Relaxed structures: Pt12NbAl17

A second Nb atom was put on Al sites at different distances from the first, in Nb-doped Pt2Al3. All runs used one cell of 30 atoms, in which the atoms and the lattice relaxed.

Pt12NbAl17 (P-31m), relaxed in r2SCAN:
{"group": "P-31m", "cell": {"a": 7.363, "c": 10.351}, "sites": [["Al", "1b", 0, 0, 0.5], ["Al", "2c", "1/3", "2/3", 0], ["Al", "2d", "1/3", "2/3", 0.5], ["Al", "6k", 0, 0.3339, 0.8219], ["Al", "6k", 0, 0.3354, 0.325], ["Nb", "1a", 0, 0, 0], ["Pt", "6k", 0, 0.3324, 0.5825], ["Pt", "6k", 0, 0.3376, 0.0839]]}

Pt12NbAl17 (P-31m), relaxed in PBEsol:
{"group": "P-31m", "cell": {"a": 7.35, "c": 10.332}, "sites": [["Al", "1b", 0, 0, 0.5], ["Al", "2c", "1/3", "2/3", 0], ["Al", "2d", "1/3", "2/3", 0.5], ["Al", "6k", 0, 0.3325, 0.8219], ["Al", "6k", 0, 0.3359, 0.3246], ["Nb", "1a", 0, 0, 0], ["Pt", "6k", 0, 0.3323, 0.5817], ["Pt", "6k", 0, 0.3379, 0.0829]]}

Pt6NbAl8 (Cm), close pair, relaxed in r2SCAN:
{"group": "Cm", "cell": {"a": 7.293, "b": 12.934, "c": 10.42, "beta": 90.69}, "sites": [["Al", "2a", 0.1651, 0.5, 0.3261], ["Al", "2a", 0.1824, 0.5, 0.8228], ["Al", "2a", 0.3332, 0, 0.6717], ["Al", "2a", 0.4979, 0.5, 0.5013], ["Al", "4b", 0.1648, 0.1731, 0.3269], ["Al", "4b", 0.1674, 0.167, 0.8228], ["Al", "4b", 0.3313, 0.3323, 0.676], ["Al", "4b", 0.333, 0.3371, 0.1781], ["Al", "4b", 0.4975, 0.1663, 0.5019], ["Al", "4b", 0.4993, 0.1642, 0.9976], ["Nb", "2a", 0.0158, 0, 0.0047], ["Nb", "2a", 0.3144, 0, 0.1729], ["Pt", "2a", 0.165, 0.5, 0.0846], ["Pt", "2a", 0.1675, 0.5, 0.583], ["Pt", "2a", 0.3264, 0, 0.4184], ["Pt", "2a", 0.3453, 0, 0.9059], ["Pt", "4b", 0.1647, 0.1673, 0.5834], ["Pt", "4b", 0.1714, 0.179, 0.0839], ["Pt", "4b", 0.3309, 0.3338, 0.4183], ["Pt", "4b", 0.3333, 0.3314, 0.9154]]}

Pt6NbAl8 (Cm), close pair, relaxed in PBEsol:
{"group": "Cm", "cell": {"a": 7.281, "b": 12.894, "c": 10.399, "beta": 90.68}, "sites": [["Al", "2a", 0.0026, 0, 0.4989], ["Al", "2a", 0.1664, 0.5, 0.3279], ["Al", "2a", 0.3163, 0, 0.1772], ["Al", "2a", 0.3369, 0, 0.6744], ["Al", "4b", 0.0004, 0.3359, 0.0021], ["Al", "4b", 0.0025, 0.3336, 0.4982], ["Al", "4b", 0.1662, 0.1625, 0.8217], ["Al", "4b", 0.1692, 0.168, 0.3237], ["Al", "4b", 0.3333, 0.334, 0.1773], ["Al", "4b", 0.3346, 0.3278, 0.674], ["Nb", "2a", 0.1855, 0.5, 0.827], ["Nb", "2a", 0.4848, 0.5, 0.9932], ["Pt", "2a", 0.1543, 0.5, 0.0927], ["Pt", "2a", 0.1737, 0.5, 0.5813], ["Pt", "2a", 0.3328, 0, 0.4177], ["Pt", "2a", 0.3355, 0, 0.9163], ["Pt", "4b", 0.1665, 0.1685, 0.0836], ["Pt", "4b", 0.1693, 0.1663, 0.5811], ["Pt", "4b", 0.3279, 0.3215, 0.9177], ["Pt", "4b", 0.3356, 0.3328, 0.4174]]}

Pt6NbAl8 (Cm), middle pair, relaxed in r2SCAN:
{"group": "Cm", "cell": {"a": 7.381, "b": 12.796, "c": 10.412, "beta": 90.12}, "sites": [["Al", "2a", 0.1644, 0.5, 0.6758], ["Al", "2a", 0.1745, 0.5, 0.1758], ["Al", "2a", 0.3334, 0, 0.8235], ["Al", "2a", 0.4991, 0.5, 0.5039], ["Al", "4b", 0.0001, 0.3329, 0.9975], ["Al", "4b", 0.0002, 0.333, 0.5045], ["Al", "4b", 0.162, 0.1724, 0.1751], ["Al", "4b", 0.1678, 0.1675, 0.6758], ["Al", "4b", 0.3313, 0.3325, 0.326], ["Al", "4b", 0.3332, 0.3337, 0.8218], ["Nb", "2a", 0.0024, 0, 0.0007], ["Nb", "2a", 0.3335, 0, 0.3207], ["Pt", "2a", 0.1634, 0.5, 0.4172], ["Pt", "2a", 0.1638, 0.5, 0.916], ["Pt", "2a", 0.3323, 0, 0.5878], ["Pt", "2a", 0.3412, 0, 0.0799], ["Pt", "4b", 0.1677, 0.1646, 0.4169], ["Pt", "4b", 0.1686, 0.17, 0.9155], ["Pt", "4b", 0.3314, 0.3318, 0.0842], ["Pt", "4b", 0.3337, 0.3338, 0.582]]}

Pt6NbAl8 (Cm), middle pair, relaxed in PBEsol:
{"group": "Cm", "cell": {"a": 7.363, "b": 12.763, "c": 10.393, "beta": 90.13}, "sites": [["Al", "2a", 0.1639, 0.5, 0.6761], ["Al", "2a", 0.1743, 0.5, 0.1765], ["Al", "2a", 0.3313, 0, 0.8233], ["Al", "2a", 0.4996, 0.5, 0.5028], ["Al", "4b", 0.0001, 0.3331, 0.5032], ["Al", "4b", 0.0001, 0.3328, 0.9977], ["Al", "4b", 0.1625, 0.1707, 0.1757], ["Al", "4b", 0.1681, 0.1678, 0.676], ["Al", "4b", 0.3312, 0.3324, 0.3257], ["Al", "4b", 0.334, 0.3346, 0.8219], ["Nb", "2a", 0.0021, 0, 0.0014], ["Nb", "2a", 0.3337, 0, 0.3205], ["Pt", "2a", 0.163, 0.5, 0.917], ["Pt", "2a", 0.1638, 0.5, 0.4182], ["Pt", "2a", 0.3324, 0, 0.5867], ["Pt", "2a", 0.3414, 0, 0.0793], ["Pt", "4b", 0.1675, 0.1648, 0.4178], ["Pt", "4b", 0.1688, 0.1701, 0.9163], ["Pt", "4b", 0.3311, 0.3315, 0.0835], ["Pt", "4b", 0.3338, 0.3338, 0.5815]]}

Pt6NbAl8 (P-31m), far pair, relaxed in r2SCAN:
{"group": "P-31m", "cell": {"a": 7.418, "c": 5.175}, "sites": [["Al", "2c", "1/3", "2/3", 0], ["Al", "6k", 0, 0.3355, 0.6465], ["Nb", "1a", 0, 0, 0], ["Pt", "6k", 0, 0.3371, 0.1662]]}

Pt6NbAl8 (P-31m), far pair, relaxed in PBEsol:
{"group": "P-31m", "cell": {"a": 7.4, "c": 5.166}, "sites": [["Al", "2c", "1/3", "2/3", 0], ["Al", "6k", 0, 0.3344, 0.6463], ["Nb", "1a", 0, 0, 0], ["Pt", "6k", 0, 0.3374, 0.1647]]}
